Relaxed structures: Ga3AlO6

In Ga3AlO6, one Ga atom in 12 (site 1 of 3) was replaced by Zn, Ge or Sn. All runs used one cell of 40 atoms, in which the atoms and the lattice relaxed.

Ga3AlO6 (R3), relaxed in r2SCAN+rVV10:
{"group": "R3", "cell": {"a": 4.92, "c": 13.288}, "sites": [["Al", "3a", 0, 0, 0.3505], ["Ga", "3a", 0, 0, 0.1414], ["Ga", "3a", 0, 0, 0.6452], ["Ga", "3a", 0, 0, 0.8553], ["O", "9b", 0.0304, 0.35, 0.4166], ["O", "9b", 0.0365, 0.6707, 0.9193]]}

Zn substituting for Ga (site 1 of 3) in Ga3AlO6 (R3), 1 in 12, spin-polarized, relaxed in r2SCAN:
{"group": "R3", "cell": {"a": 9.871, "c": 13.35}, "sites": [["Al", "3a", 0, 0, 0.651], ["Al", "9b", 0.1672, 0.3346, 0.9831], ["Ga", "3a", 0, 0, 0.1449], ["Ga", "3a", 0, 0, 0.3552], ["Ga", "9b", 0.1662, 0.8313, 0.6878], ["Ga", "9b", 0.1665, 0.8328, 0.1918], ["Ga", "9b", 0.1668, 0.3346, 0.4785], ["O", "9b", 0.0143, 0.8407, 0.5833], ["O", "9b", 0.0148, 0.3407, 0.5826], ["O", "9b", 0.0187, 0.1827, 0.0802], ["O", "9b", 0.0189, 0.6825, 0.0817], ["O", "9b", 0.1526, 0.0019, 0.7448], ["O", "9b", 0.1541, 0.6764, 0.5846], ["O", "9b", 0.1574, 0.1512, 0.2502], ["O", "9b", 0.1643, 0.4818, 0.0806], ["Zn", "3a", 0, 0, 0.8608]]}

Zn substituting for Ga (site 1 of 3) in Ga3AlO6 (R3), 1 in 12, spin-polarized, relaxed in PBE:
{"group": "R3", "cell": {"a": 10.006, "c": 13.521}, "sites": [["Al", "3a", 0, 0, 0.6515], ["Al", "9b", 0.1673, 0.8325, 0.983], ["Ga", "3a", 0, 0, 0.1445], ["Ga", "3a", 0, 0, 0.3556], ["Ga", "9b", 0.1661, 0.8311, 0.6881], ["Ga", "9b", 0.1664, 0.8325, 0.1926], ["Ga", "9b", 0.1667, 0.335, 0.478], ["O", "9b", 0.0144, 0.8414, 0.5834], ["O", "9b", 0.0148, 0.3414, 0.5824], ["O", "9b", 0.0193, 0.183, 0.0798], ["O", "9b", 0.0195, 0.6827, 0.0816], ["O", "9b", 0.1523, 0.0017, 0.7443], ["O", "9b", 0.1532, 0.6764, 0.5849], ["O", "9b", 0.1576, 0.151, 0.2502], ["O", "9b", 0.1641, 0.4812, 0.0803], ["Zn", "3a", 0, 0, 0.8628]]}

Zn substituting for Ga (site 1 of 3) in Ga3AlO6 (R3), 1 in 12, spin-polarized, relaxed in r2SCAN+rVV10:
{"group": "R3", "cell": {"a": 9.853, "c": 13.312}, "sites": [["Al", "3a", 0, 0, 0.6509], ["Al", "9b", 0.1672, 0.3346, 0.983], ["Ga", "3a", 0, 0, 0.1449], ["Ga", "3a", 0, 0, 0.3554], ["Ga", "9b", 0.1662, 0.8314, 0.6879], ["Ga", "9b", 0.1665, 0.8328, 0.1919], ["Ga", "9b", 0.1669, 0.3347, 0.4785], ["O", "9b", 0.0144, 0.8407, 0.5834], ["O", "9b", 0.0148, 0.3407, 0.5826], ["O", "9b", 0.0187, 0.1827, 0.0802], ["O", "9b", 0.0189, 0.6826, 0.0816], ["O", "9b", 0.1525, 0.0019, 0.7449], ["O", "9b", 0.1541, 0.6763, 0.5845], ["O", "9b", 0.1574, 0.1512, 0.2502], ["O", "9b", 0.1642, 0.4817, 0.0807], ["Zn", "3a", 0, 0, 0.8607]]}

Ge substituting for Ga (site 1 of 3) in Ga3AlO6 (R3), 1 in 12, relaxed in r2SCAN:
{"group": "R3", "cell": {"a": 9.898, "c": 13.38}, "sites": [["Al", "3a", 0, 0, 0.6484], ["Al", "9b", 0.167, 0.3354, 0.9839], ["Ga", "3a", 0, 0, 0.1444], ["Ga", "3a", 0, 0, 0.354], ["Ga", "9b", 0, 0.5005, 0.3551], ["Ga", "9b", 0.0005, 0.5006, 0.8591], ["Ga", "9b", 0.0028, 0.5009, 0.1445], ["Ge", "3a", 0, 0, 0.8605], ["O", "9b", 0.0149, 0.8407, 0.583], ["O", "9b", 0.0154, 0.341, 0.5826], ["O", "9b", 0.0185, 0.6826, 0.0815], ["O", "9b", 0.0185, 0.1829, 0.0803], ["O", "9b", 0.1529, 0.0037, 0.7457], ["O", "9b", 0.1553, 0.6753, 0.5847], ["O", "9b", 0.1577, 0.151, 0.2502], ["O", "9b", 0.1655, 0.482, 0.0803]]}

Ge substituting for Ga (site 1 of 3) in Ga3AlO6 (R3), 1 in 12, relaxed in PBE:
{"group": "R3", "cell": {"a": 10.032, "c": 13.552}, "sites": [["Al", "3a", 0, 0, 0.6478], ["Al", "9b", 0.1666, 0.335, 0.984], ["Ga", "3a", 0, 0, 0.1438], ["Ga", "3a", 0, 0, 0.354], ["Ga", "9b", 0.001, 0.5008, 0.86], ["Ga", "9b", 0.0032, 0.5012, 0.144], ["Ga", "9b", 0.1663, 0.8329, 0.6889], ["Ge", "3a", 0, 0, 0.8594], ["O", "9b", 0.015, 0.8409, 0.5831], ["O", "9b", 0.0156, 0.341, 0.583], ["O", "9b", 0.0189, 0.6831, 0.081], ["O", "9b", 0.019, 0.1835, 0.0803], ["O", "9b", 0.1515, 0.0035, 0.7463], ["O", "9b", 0.1567, 0.6745, 0.5843], ["O", "9b", 0.1585, 0.1508, 0.2502], ["O", "9b", 0.1653, 0.4815, 0.0799]]}

Ge substituting for Ga (site 1 of 3) in Ga3AlO6 (R3), 1 in 12, relaxed in r2SCAN+rVV10:
{"group": "R3", "cell": {"a": 9.88, "c": 13.339}, "sites": [["Al", "3a", 0, 0, 0.6484], ["Al", "9b", 0.1671, 0.3354, 0.9838], ["Ga", "3a", 0, 0, 0.1444], ["Ga", "3a", 0, 0, 0.3542], ["Ga", "9b", 0.0001, 0.5005, 0.3553], ["Ga", "9b", 0.0005, 0.5006, 0.8592], ["Ga", "9b", 0.0028, 0.5009, 0.1445], ["Ge", "3a", 0, 0, 0.8607], ["O", "9b", 0.0149, 0.8408, 0.583], ["O", "9b", 0.0154, 0.3411, 0.5825], ["O", "9b", 0.0185, 0.6827, 0.0815], ["O", "9b", 0.0185, 0.1829, 0.0803], ["O", "9b", 0.1529, 0.0038, 0.7457], ["O", "9b", 0.1551, 0.6753, 0.5845], ["O", "9b", 0.1576, 0.151, 0.2502], ["O", "9b", 0.1655, 0.4819, 0.0803]]}

Sn substituting for Ga (site 1 of 3) in Ga3AlO6 (R3), 1 in 12, relaxed in r2SCAN:
{"group": "R3", "cell": {"a": 9.963, "c": 13.421}, "sites": [["Al", "3a", 0, 0, 0.6465], ["Al", "9b", 0.1687, 0.3387, 0.9844], ["Ga", "3a", 0, 0, 0.1435], ["Ga", "3a", 0, 0, 0.3528], ["Ga", "9b", 0.001, 0.5014, 0.8598], ["Ga", "9b", 0.0011, 0.5023, 0.3558], ["Ga", "9b", 0.0076, 0.5032, 0.1443], ["O", "9b", 0.0134, 0.842, 0.5827], ["O", "9b", 0.0154, 0.3413, 0.5818], ["O", "9b", 0.0182, 0.1825, 0.0788], ["O", "9b", 0.02, 0.6828, 0.0826], ["O", "9b", 0.1428, 0.6759, 0.5859], ["O", "9b", 0.1551, 0.0052, 0.7449], ["O", "9b", 0.1558, 0.1501, 0.2499], ["O", "9b", 0.1667, 0.4826, 0.0796], ["Sn", "3a", 0, 0, 0.8656]]}

Sn substituting for Ga (site 1 of 3) in Ga3AlO6 (R3), 1 in 12, relaxed in PBE:
{"group": "R3", "cell": {"a": 10.095, "c": 13.614}, "sites": [["Al", "3a", 0, 0, 0.6453], ["Al", "9b", 0.1682, 0.3381, 0.9849], ["Ga", "3a", 0, 0, 0.1432], ["Ga", "3a", 0, 0, 0.3527], ["Ga", "9b", 0.0006, 0.5016, 0.3559], ["Ga", "9b", 0.0018, 0.5015, 0.8607], ["Ga", "9b", 0.0083, 0.5037, 0.1436], ["O", "9b", 0.0139, 0.8419, 0.5826], ["O", "9b", 0.0158, 0.3417, 0.5823], ["O", "9b", 0.0187, 0.1831, 0.0792], ["O", "9b", 0.0199, 0.6831, 0.0821], ["O", "9b", 0.1458, 0.6748, 0.5863], ["O", "9b", 0.1544, 0.0053, 0.7448], ["O", "9b", 0.157, 0.15, 0.2502], ["O", "9b", 0.1668, 0.4821, 0.0793], ["Sn", "3a", 0, 0, 0.8632]]}

Sn substituting for Ga (site 1 of 3) in Ga3AlO6 (R3), 1 in 12, relaxed in r2SCAN+rVV10:
{"group": "R3", "cell": {"a": 9.945, "c": 13.374}, "sites": [["Al", "3a", 0, 0, 0.6468], ["Al", "9b", 0.1687, 0.3387, 0.9843], ["Ga", "3a", 0, 0, 0.1434], ["Ga", "3a", 0, 0, 0.3531], ["Ga", "9b", 0.0009, 0.5013, 0.8599], ["Ga", "9b", 0.0013, 0.5024, 0.3559], ["Ga", "9b", 0.0074, 0.5031, 0.1443], ["O", "9b", 0.0134, 0.8421, 0.5828], ["O", "9b", 0.0155, 0.3414, 0.5818], ["O", "9b", 0.0181, 0.1825, 0.0786], ["O", "9b", 0.0201, 0.6829, 0.0825], ["O", "9b", 0.1421, 0.6758, 0.5855], ["O", "9b", 0.155, 0.0053, 0.7451], ["O", "9b", 0.1557, 0.15, 0.2498], ["O", "9b", 0.1667, 0.4826, 0.0797], ["Sn", "3a", 0, 0, 0.8664]]}
